NbW3S4Se4 (Cm)

NbW3S4Se4 was modelled from WSSe (Cm; itself made from WS2 by substitution) by replacing 25% of the W by Nb in an ordered pattern.

Method
We optimised the atoms and lattice with plane-wave PBE+D3(BJ) in VASP, keeping the symmetry.

Computing times, on virtual CPUs of a shared server
Method | k-points | One run
PBE+D3(BJ) (VASP) | 9×6×9 | 3.9 min on 8 CPUs
One run is the wall time to compute the 12-atom cell from scratch, at fixed geometry with those k-points, plus any analysis of its bands, orbitals and charges, which differs between methods.

The density of states is a broadened average over interpolated bands, and can be 20% or more from the value at the Fermi level itself. The orbitals' densities at the program's own Fermi level add up to more than the PBE+D3(BJ) density of states. Two such values in three are over 10% too low, and some by half. The formation energy's elemental references include the S8 molecule.

Structure
The crystal is monoclinic (Cm). Its primitive cell in POSCAR format:
NbW3S4Se4
1.0
0 -3.255 0
-1.1818 0 5.5098
-11.4884 1.6275 -5.2955
S Se Nb W
4 4 1 3
Direct
0.8105 0.144 0.6209
0.1904 0.8517 0.3808
0.5653 0.238 0.1306
0.6902 0.3622 0.3805
0.0573 0.7224 0.1146
0.942 0.2719 0.8839
0.3038 0.6377 0.6076
0.4404 0.7729 0.8808
0.628 0.961 0.2559
0.3722 0.0416 0.7443
0.1277 0.462 0.2554
0.8723 0.5345 0.7446

Properties
Property | PBE+D3(BJ)
Formation energy (eV/atom) | −0.808
Volume per atom (Å³) | 18.87
Density of states within 0.4 eV of E_F (states/eV per atom) | 0.26

It has no band gap in PBE+D3(BJ), and the states at the Fermi level are mainly W d and Nb d.